Relaxed structures: BiFeO3

A uniaxial stress strained BiFeO3 along [110]. Positive strain is tensile. The atoms and the rest of the lattice relaxed, so that the only stress is the imposed one.

BiFeO3 (P4mm), spin-polarized, unstable to distortion according to a learned potential, relaxed in r2SCAN+rVV10 (VASP):
{"group": "P4mm", "cell": {"a": 3.713, "c": 4.694}, "sites": [["Bi", "1a", 0, 0, 0.0019], ["Fe", "1b", 0.5, 0.5, 0.5689], ["O", "1b", 0.5, 0.5, 0.1782], ["O", "2c", 0, 0.5, 0.7097]]}

BiFeO3 (P4mm), -1.2% uniaxial strain along [110], spin-polarized, relaxed in r2SCAN+rVV10 (VASP):
{"group": "Cmm2", "cell": {"a": 5.188, "b": 5.258, "c": 4.728}, "sites": [["Bi", "2a", 0, 0, 0.998], ["Fe", "2b", 0, 0.5, 0.4327], ["O", "2b", 0, 0.5, 0.8209], ["O", "4c", 0.25, 0.25, 0.2899]]}

BiFeO3 (P4mm), -1.2% uniaxial strain along [110], spin-polarized, relaxed in rev-vdW-DF2 (VASP):
{"group": "Cmm2", "cell": {"a": 5.19, "b": 5.261, "c": 4.781}, "sites": [["Bi", "2a", 0, 0, 0.9959], ["Fe", "2b", 0, 0.5, 0.4315], ["O", "2b", 0, 0.5, 0.8199], ["O", "4c", 0.25, 0.25, 0.2921]]}

BiFeO3 (P4mm), +1.2% uniaxial strain along [110], spin-polarized, relaxed in r2SCAN+rVV10 (VASP):
{"group": "Cmm2", "cell": {"a": 5.246, "b": 5.314, "c": 4.659}, "sites": [["Bi", "2a", 0, 0, 0.0018], ["Fe", "2b", 0, 0.5, 0.5707], ["O", "2b", 0, 0.5, 0.1773], ["O", "4c", 0.25, 0.25, 0.7093]]}

BiFeO3 (P4mm), +1.2% uniaxial strain along [110], spin-polarized, relaxed in rev-vdW-DF2 (VASP):
{"group": "Cmm2", "cell": {"a": 5.247, "b": 5.316, "c": 4.716}, "sites": [["Bi", "2a", 0, 0, 0.0036], ["Fe", "2b", 0, 0.5, 0.5715], ["O", "2b", 0, 0.5, 0.1787], ["O", "4c", 0.25, 0.25, 0.7073]]}

BiFeO3 (P4mm), +2.4% uniaxial strain along [110], spin-polarized, relaxed in r2SCAN+rVV10 (VASP):
{"group": "Cmm2", "cell": {"a": 5.242, "b": 5.377, "c": 4.62}, "sites": [["Bi", "2a", 0, 0, 0.998], ["Fe", "2b", 0, 0.5, 0.4273], ["O", "2b", 0, 0.5, 0.8239], ["O", "4c", 0.25, 0.25, 0.2911]]}

BiFeO3 (P4mm), +2.4% uniaxial strain along [110], spin-polarized, relaxed in rev-vdW-DF2 (VASP):
{"group": "Cmm2", "cell": {"a": 5.242, "b": 5.379, "c": 4.681}, "sites": [["Bi", "2a", 0, 0, 0.0035], ["Fe", "2b", 0, 0.5, 0.5731], ["O", "2b", 0, 0.5, 0.1779], ["O", "4c", 0.25, 0.25, 0.707]]}

BiFeO3 (P4mm), +2.4% uniaxial strain along [110], other dimensions held, spin-polarized, relaxed in r2SCAN+rVV10 (VASP):
{"group": "Cmm2", "cell": {"a": 5.251, "b": 5.377, "c": 4.695}, "sites": [["Bi", "2a", 0, 0, 0.9976], ["Fe", "2b", 0, 0.5, 0.5706], ["O", "2b", 0, 0.5, 0.1806], ["O", "4c", 0.25, 0.25, 0.7098]]}

BiFeO3 (P4mm), +2.4% uniaxial strain along [110], other dimensions held, spin-polarized, relaxed in rev-vdW-DF2 (VASP):
{"group": "Cmm2", "cell": {"a": 5.253, "b": 5.379, "c": 4.749}, "sites": [["Bi", "2a", 0, 0, 0.0007], ["Fe", "2b", 0, 0.5, 0.4289], ["O", "2b", 0, 0.5, 0.818], ["O", "4c", 0.25, 0.25, 0.292]]}
